Relaxed structures: Sr4CaTe5

One point defect at a time was put into Sr4CaTe5: Sr vacancy (site 2 of 2); Te vacancy (next to 6 Sr); Te interstitial. The perfect cell has 30 atoms. Its lattice was held, and the atoms relaxed.

A neutral Sr vacancy (site 2 of 2) in Sr4CaTe5 (I4/mmm), 30-atom cell, spin-polarized, relaxed in r2SCAN:
29
Lattice="4.703 4.703 0 9.406 -4.703 0 -2.3515 -2.3515 -16.5953" pbc="T T T"
Te 4.702 -4.702 -16.587
Te 4.704 -0.001 -16.587
Ca 2.352 2.352 -16.587
Te 7.06 -2.357 -13.375
Te 2.346 -2.346 -13.375
Sr 0 0 -13.354
Te 2.352 2.352 -13.374
Sr 4.698 -4.698 -13.313
Sr 4.708 -0.005 -13.313
Sr 2.352 -2.352 -9.978
Sr 7.054 -2.351 -9.978
Te 0 0 -9.998
Te 4.706 -0.003 -9.965
Te 9.403 0.003 -9.965
Sr 2.352 2.352 -9.97
Te 2.352 2.352 -6.652
Te 2.36 -2.36 -6.623
Te 7.046 -2.343 -6.623
Sr 0 0 -6.598
Sr 4.671 0.032 -6.561
Sr 9.438 -0.032 -6.561
Sr 7.049 -2.346 -3.274
Sr 7.06 2.346 -3.274
Te 0 0 -3.181
Te 4.689 0.014 -3.208
Te 9.42 -0.014 -3.208
Te 2.352 2.352 -0.098
Ca 4.681 0.022 -0.034
Ca 9.428 -0.022 -0.034

A neutral Sr vacancy (site 2 of 2) in Sr4CaTe5 (I4/mmm), 30-atom cell, spin-polarized, relaxed in PBEsol:
29
Lattice="4.6344 4.6344 0 9.2688 -4.6344 0 -2.3172 -2.3172 -16.353" pbc="T T T"
Te 4.63 -4.63 -16.343
Te 4.639 -0.004 -16.343
Te 2.314 -2.314 -13.178
Te 6.955 -2.32 -13.178
Sr 0 0 -13.172
Te 2.317 2.317 -13.177
Sr 4.631 -4.631 -13.112
Sr 4.638 -0.003 -13.112
Sr 2.316 -2.316 -9.834
Sr 6.953 -2.318 -9.834
Te 0 0 -9.849
Te 4.638 -0.004 -9.814
Te 9.265 0.004 -9.814
Sr 2.317 2.317 -9.823
Te 2.326 -2.326 -6.533
Te 6.943 -2.309 -6.533
Sr 0 0 -6.478
Sr 4.606 0.029 -6.462
Sr 9.298 -0.029 -6.462
Te 2.317 2.317 -6.549
Sr 6.952 -2.318 -3.231
Te 4.616 0.018 -3.162
Te 9.287 -0.018 -3.162
Sr 6.951 2.318 -3.231
Te 0 0 -3.134
Te 2.317 2.317 -0.11
Ca 0 0 -0.012
Ca 4.611 0.024 -0.032
Ca 9.293 -0.024 -0.032

A neutral Te vacancy (next to 6 Sr) in Sr4CaTe5 (I4/mmm), 30-atom cell, spin-polarized, relaxed in r2SCAN:
29
Lattice="4.703 4.703 0 9.406 -4.703 0 -2.3515 -2.3515 -16.5953" pbc="T T T"
Ca -2.352 -2.352 -16.593
Te 2.352 -2.352 -13.362
Te 7.054 -2.351 -13.362
Sr 4.706 -4.706 -13.315
Sr 0 0 -13.325
Sr 4.7 0.003 -13.315
Te 2.352 2.352 -13.339
Sr 2.354 -2.354 -9.984
Sr 7.052 -2.349 -9.984
Te 0 0 -9.95
Te 4.698 0.005 -9.957
Te 9.411 -0.005 -9.957
Sr 2.352 2.352 -9.924
Te 2.363 -2.363 -6.63
Te 7.043 -2.34 -6.63
Sr 9.459 -0.053 -6.603
Sr 0 0 -6.603
Sr 4.65 0.053 -6.603
Sr 7.052 -2.349 -3.284
Sr 7.057 2.349 -3.284
Sr 2.352 2.352 -3.347
Te 0 0 -3.244
Te 4.699 0.004 -3.237
Te 9.41 -0.004 -3.237
Te 7.055 -2.352 -0.002
Ca 4.699 0.004 -0.003
Ca 9.41 -0.004 -0.003
Te 2.352 2.352 -0.029
Te 7.054 2.352 -0.002

A neutral Te vacancy (next to 6 Sr) in Sr4CaTe5 (I4/mmm), 30-atom cell, spin-polarized, relaxed in PBEsol:
29
Lattice="4.6344 4.6344 0 9.2688 -4.6344 0 -2.3172 -2.3172 -16.353" pbc="T T T"
Ca 2.317 2.317 -16.347
Te 2.317 -2.317 -13.166
Te 6.952 -2.317 -13.166
Sr 4.635 -4.635 -13.116
Sr 0 0 -13.127
Sr 4.633 0.001 -13.116
Te 2.317 2.317 -13.144
Sr 2.32 -2.32 -9.846
Sr 6.949 -2.314 -9.846
Te 0 0 -9.796
Te 4.628 0.007 -9.803
Te 9.276 -0.007 -9.803
Sr 2.317 2.317 -9.809
Te 2.325 -2.325 -6.536
Te 6.944 -2.31 -6.536
Sr 0 0 -6.507
Sr 4.596 0.038 -6.507
Sr 9.307 -0.038 -6.507
Sr 2.317 2.317 -3.28
Sr 6.949 -2.315 -3.235
Te 0 0 -3.203
Te 4.629 0.005 -3.195
Te 9.274 -0.005 -3.195
Sr 6.954 2.315 -3.235
Te 6.952 -2.318 -0.002
Ca 4.632 0.002 0.001
Ca 9.271 -0.002 0.001
Te 2.317 2.317 -0.027
Te 6.951 2.318 -0.002

A neutral Te interstitial in Sr4CaTe5 (I4/mmm), 30-atom cell, relaxed in r2SCAN:
31
Lattice="4.703 4.703 0 9.406 -4.703 0 -2.3515 -2.3515 -16.5953" pbc="T T T"
Ca 6.712 -6.643 -16.495
Te 9.296 -4.79 -16.397
Te 4.662 -4.466 -16.365
Ca 2.274 -2.279 -16.382
Ca 7.247 -2.613 -16.265
Te 3.544 0.4 -15.658
Sr 9.299 -4.713 -13.067
Sr 4.589 -4.645 -13.061
Te 2.205 -2.379 -13.08
Te 6.974 -2.323 -13.112
Te 11.56 -2.281 -13.046
Sr 4.632 -0.018 -12.796
Sr 2.251 -2.3 -9.789
Te 9.309 -4.655 -9.742
Sr 6.987 -2.298 -9.745
Sr 11.644 -2.286 -9.748
Te 9.315 0.078 -9.74
Te 4.604 0.051 -9.626
Te 2.298 -2.25 -6.545
Sr 9.322 -4.603 -6.423
Te 11.697 -2.276 -6.429
Te 7 -2.246 -6.427
Sr 4.652 0.101 -6.381
Sr 9.369 0.088 -6.421
Sr 6.972 2.523 -3.375
Te 9.335 -4.578 -3.055
Sr 11.72 -2.257 -3.107
Sr 7.011 -2.189 -3.101
Te 9.454 0.081 -3.124
Te 4.697 0.179 -3.089
Te 8.063 2.096 -0.517
